Relaxed structures: Zr2CN

One point defect at a time was put into Zr2CN: N vacancy; C-on-N antisite; C interstitial. The perfect cell has 32 atoms. Its lattice was held, and the atoms relaxed.

A neutral N vacancy in Zr2CN (P4/nmm), 32-atom cell, relaxed in PBEsol (VASP):
{"group": "I4mm", "cell": {"a": 6.521, "c": 18.505}, "sites": [["C", "2a", 0, 0, 0.0002], ["C", "2a", 0, 0, 0.5023], ["C", "4b", 0, 0.5, 0.0019], ["C", "8c", 0.2491, 0.2491, 0.873], ["N", "2a", 0, 0, 0.2496], ["N", "4b", 0, 0.5, 0.2481], ["N", "8c", 0.2489, 0.2489, 0.6265], ["Zr", "2a", 0, 0, 0.123], ["Zr", "2a", 0, 0, 0.3768], ["Zr", "2a", 0, 0, 0.6206], ["Zr", "2a", 0, 0, 0.8792], ["Zr", "4b", 0, 0.5, 0.1241], ["Zr", "4b", 0, 0.5, 0.3751], ["Zr", "8c", 0.2408, 0.2408, 0.251], ["Zr", "8c", 0.2498, 0.2498, 0.5]]}

A neutral C-on-N antisite in Zr2CN (P4/nmm), 32-atom cell, relaxed in PBEsol (VASP):
{"group": "I4mm", "cell": {"a": 6.521, "c": 18.505}, "sites": [["C", "2a", 0, 0, 0.0022], ["C", "2a", 0, 0, 0.5015], ["C", "2a", 0, 0, 0.7483], ["C", "4b", 0, 0.5, 0.002], ["C", "8c", 0.2495, 0.2495, 0.3736], ["N", "2a", 0, 0, 0.2479], ["N", "4b", 0, 0.5, 0.2481], ["N", "8c", 0.2489, 0.2489, 0.1264], ["Zr", "2a", 0, 0, 0.1239], ["Zr", "2a", 0, 0, 0.3751], ["Zr", "2a", 0, 0, 0.6246], ["Zr", "2a", 0, 0, 0.8755], ["Zr", "4b", 0, 0.5, 0.1235], ["Zr", "4b", 0, 0.5, 0.3754], ["Zr", "8c", 0.2488, 0.2488, 0.7512], ["Zr", "8c", 0.2499, 0.2499, 0.4995]]}

A neutral C interstitial in Zr2CN (P4/nmm), 32-atom cell, relaxed in PBEsol (VASP):
{"group": "C2", "cell": {"a": 9.222, "b": 9.222, "c": 10.338, "beta": 116.49}, "sites": [["C", "2b", 0, 0.9938, 0.5], ["C", "4c", 0.0473, 0.0571, 0.3906], ["C", "4c", 0.0492, 0.5586, 0.371], ["C", "4c", 0.1964, 0.3098, 0.6312], ["C", "4c", 0.2058, 0.8021, 0.6358], ["N", "4c", 0.0681, 0.8091, 0.8775], ["N", "4c", 0.0691, 0.3067, 0.8786], ["N", "4c", 0.1773, 0.5609, 0.1153], ["N", "4c", 0.1807, 0.0594, 0.1211], ["Zr", "4c", 0.0548, 0.8092, 0.378], ["Zr", "4c", 0.0592, 0.3088, 0.3762], ["Zr", "4c", 0.0634, 0.0574, 0.872], ["Zr", "4c", 0.0734, 0.5593, 0.8771], ["Zr", "4c", 0.1832, 0.813, 0.1251], ["Zr", "4c", 0.1848, 0.3062, 0.127], ["Zr", "4c", 0.1894, 0.5577, 0.6217], ["Zr", "4c", 0.2245, 0.0655, 0.651]]}
